Relaxed structures: C2F6Hg2O6S2

In C2F6Hg2O6S2 at 1.5 GPa, every S atom was replaced by Se or Te. Each began in the structure of C2F6Hg2O6S2, and the atoms and the lattice relaxed at 1.5 GPa within its symmetry.

C2F6Hg2O6S2 (P-1), at 1.5 GPa, relaxed in HSE06+D3 (VASP):
{"group": "P-1", "cell": {"a": 5.033, "b": 5.21, "c": 9.632, "alpha": 91.84, "beta": 98.67, "gamma": 93.55}, "sites": [["C", "2i", 0.3325, 0.242, 0.1233], ["F", "2i", 0.1678, 0.0338, 0.1309], ["F", "2i", 0.2384, 0.3699, 0.0115], ["F", "2i", 0.4223, 0.8307, 0.8891], ["Hg", "2i", 0.1656, 0.1331, 0.59], ["O", "2i", 0.0801, 0.4836, 0.2982], ["O", "2i", 0.4857, 0.3318, 0.7411], ["O", "2i", 0.4881, 0.2824, 0.3913], ["S", "2i", 0.3527, 0.4379, 0.2861]]}

C2F6Hg2O6S2 (P-1), at 1.5 GPa, relaxed in r2SCAN+D4 (our DFT code):
{"group": "P-1", "cell": {"a": 4.929, "b": 5.198, "c": 9.472, "alpha": 91.14, "beta": 98.01, "gamma": 93.82}, "sites": [["C", "2i", 0.3323, 0.2378, 0.1225], ["F", "2i", 0.1626, 0.0305, 0.1322], ["F", "2i", 0.2387, 0.3665, 0.0088], ["F", "2i", 0.4179, 0.8354, 0.8898], ["Hg", "2i", 0.1645, 0.1347, 0.59], ["O", "2i", 0.0692, 0.475, 0.3018], ["O", "2i", 0.4891, 0.3267, 0.7451], ["O", "2i", 0.4976, 0.2837, 0.3957], ["S", "2i", 0.3516, 0.4365, 0.2872]]}

C2F6Hg2O6S2 (P-1), at 1.5 GPa, relaxed in optB88-vdW (CP2K):
{"group": "P-1", "cell": {"a": 4.933, "b": 5.264, "c": 9.457, "alpha": 89.97, "beta": 82.38, "gamma": 86.17}, "sites": [["C", "2i", 0.329, 0.7614, 0.8787], ["F", "2i", 0.157, 0.9703, 0.8658], ["F", "2i", 0.231, 0.6303, 0.9948], ["F", "2i", 0.418, 0.1644, 0.1063], ["Hg", "2i", 0.1577, 0.8626, 0.4056], ["O", "2i", 0.0654, 0.5288, 0.6969], ["O", "2i", 0.492, 0.6747, 0.2463], ["O", "2i", 0.4945, 0.2845, 0.3963], ["S", "2i", 0.3523, 0.5637, 0.7143]]}

C2F6Hg2O6Se2 (P-1), at 1.5 GPa, relaxed in HSE06+D3 (VASP):
{"group": "P-1", "cell": {"a": 5.143, "b": 5.389, "c": 9.737, "alpha": 91.1, "beta": 99.14, "gamma": 92.87}, "sites": [["C", "2i", 0.3285, 0.2451, 0.1133], ["F", "2i", 0.1661, 0.0488, 0.1214], ["F", "2i", 0.2383, 0.3746, 0.0033], ["F", "2i", 0.4313, 0.8255, 0.8954], ["Hg", "2i", 0.1715, 0.1252, 0.585], ["O", "2i", 0.0411, 0.4908, 0.3027], ["O", "2i", 0.4892, 0.2938, 0.7401], ["O", "2i", 0.4983, 0.7215, 0.5924], ["Se", "2i", 0.3447, 0.4488, 0.2895]]}

C2F6Hg2O6Se2 (P-1), at 1.5 GPa, relaxed in rVV10 (our DFT code):
{"group": "P-1", "cell": {"a": 5.031, "b": 5.467, "c": 9.597, "alpha": 89.62, "beta": 81.46, "gamma": 88.24}, "sites": [["C", "2i", 0.3256, 0.7538, 0.8915], ["F", "2i", 0.1537, 0.9429, 0.88], ["F", "2i", 0.2377, 0.6215, 0.0063], ["F", "2i", 0.4261, 0.1676, 0.102], ["Hg", "2i", 0.17, 0.8735, 0.4133], ["O", "2i", 0.0199, 0.5142, 0.6936], ["O", "2i", 0.486, 0.2808, 0.413], ["O", "2i", 0.4962, 0.2814, 0.7468], ["Se", "2i", 0.34, 0.5468, 0.7099]]}

C2F6Hg2O6Se2 (P-1), at 1.5 GPa, relaxed in r2SCAN+D3(BJ) (our DFT code):
{"group": "P-1", "cell": {"a": 5.029, "b": 5.38, "c": 9.566, "alpha": 90.39, "beta": 98.66, "gamma": 92.72}, "sites": [["C", "2i", 0.33, 0.242, 0.112], ["F", "2i", 0.1622, 0.0482, 0.1218], ["F", "2i", 0.2411, 0.3727, 0.9996], ["F", "2i", 0.4249, 0.8313, 0.8957], ["Hg", "2i", 0.1706, 0.1263, 0.5852], ["O", "2i", 0.032, 0.4831, 0.3061], ["O", "2i", 0.4882, 0.7199, 0.588], ["O", "2i", 0.4939, 0.2894, 0.7429], ["Se", "2i", 0.3446, 0.4482, 0.2911]]}

C2F6Hg2O6Se2 (P-1), at 1.5 GPa, relaxed in r2SCAN+D4 (our DFT code):
{"group": "P-1", "cell": {"a": 5.024, "b": 5.379, "c": 9.575, "alpha": 90.58, "beta": 98.56, "gamma": 92.47}, "sites": [["C", "2i", 0.3302, 0.2424, 0.112], ["F", "2i", 0.162, 0.0492, 0.1213], ["F", "2i", 0.2421, 0.3734, 0], ["F", "2i", 0.4244, 0.8318, 0.8954], ["Hg", "2i", 0.1697, 0.1277, 0.5848], ["O", "2i", 0.0307, 0.4839, 0.3065], ["O", "2i", 0.4891, 0.7199, 0.5883], ["O", "2i", 0.4954, 0.2891, 0.7419], ["Se", "2i", 0.3438, 0.4487, 0.2914]]}

C2F6Hg2O6Se2 (P-1), at 1.5 GPa, relaxed in optB88-vdW (CP2K):
{"group": "P-1", "cell": {"a": 5.014, "b": 5.459, "c": 9.591, "alpha": 89.33, "beta": 81.65, "gamma": 87.95}, "sites": [["C", "2i", 0.3204, 0.755, 0.8899], ["F", "2i", 0.1436, 0.9428, 0.8773], ["F", "2i", 0.235, 0.6222, 0.0057], ["F", "2i", 0.4313, 0.1631, 0.104], ["Hg", "2i", 0.165, 0.8697, 0.4113], ["O", "2i", 0.0112, 0.5205, 0.6947], ["O", "2i", 0.4881, 0.278, 0.4132], ["O", "2i", 0.4905, 0.2791, 0.7488], ["Se", "2i", 0.3359, 0.5481, 0.7099]]}
